Orthorhombic Y3TaSe7 from first principles

This crystal was modelled from Y3TaO7 (Cmcm) by replacing O by Se.

The DFT code relaxed the cell in r2SCAN, with the DFT code's soft PAW datasets, plane waves to 500 eV, Gaussian smearing of 0.02 eV. That geometry also served for the hybrid HSE06. A copy was also relaxed with PBEsol.

Computing times, on virtual CPUs of a shared AMD EPYC server
Method | k-points | One run
r2SCAN | 3×3×2 | 61 s on 2 CPUs
PBEsol | 3×3×2 | 48 s on 2 CPUs
r2SCAN+D3(BJ) | 3×3×2 | 32 s on 2 CPUs
DD-PBE0 | 2×2×1 | 37 s on 2 CPUs
HSE06 | 2×2×2 | 73 s on 2 CPUs
One run is the wall time to compute the 22-atom cell from scratch, at fixed geometry with those k-points, plus any analysis of its bands, orbitals and charges, which differs between methods. One run of DD-PBE0 leaves out the run for its permittivity. Semilocal runs correct the energies, forces and stresses of HSE06 for a coarse k-mesh, and a single run's time leaves them out.

A machine-learned potential finds that this structure, once disturbed, distorts and gains at least 26 meV per atom. The HSE06 k-mesh is coarse, which can put its gap about 0.05 eV off.

The crystal is orthorhombic (Cmcm). Its primitive cell in POSCAR format:
Y3TaSe7
1.0
4.6322 -6.615 0
4.6322 6.615 0
0 0 9.5554
Se Y Ta
14 6 2
Direct
0.8578 0.1422 0.75
0.1422 0.8578 0.25
0.5638 0.4362 0.75
0.4362 0.5638 0.25
0.1261 0.8739 0.75
0.8739 0.1261 0.25
0.8301 0.5745 0.0402
0.1699 0.4255 0.9598
0.1699 0.4255 0.5402
0.8301 0.5745 0.4598
0.5745 0.8301 0.9598
0.4255 0.1699 0.0402
0.4255 0.1699 0.4598
0.5745 0.8301 0.5402
0 0 0.5
0 0 0
0.9402 0.5069 0.75
0.0598 0.4931 0.25
0.5069 0.9402 0.25
0.4931 0.0598 0.75
0.5 0.5 0.5
0.5 0.5 0

Property | Method and value
Band gap (eV) | r2SCAN gives 0.72, HSE06 gives 1.11, PBEsol gives 0.38
Formation energy (eV/atom) | r2SCAN gives −1.626, PBEsol gives −1.377
Volume per atom (Å³) | r2SCAN gives 26.62, PBEsol gives 25.70
Bulk modulus (GPa) | PBEsol gives 70

In r2SCAN the gap is direct; the valence edge is mainly Se p; the conduction edge is mainly Ta d.

At 0 K, r2SCAN finds it unstable, with imaginary vibration at the zone centre (down to 92i cm⁻¹).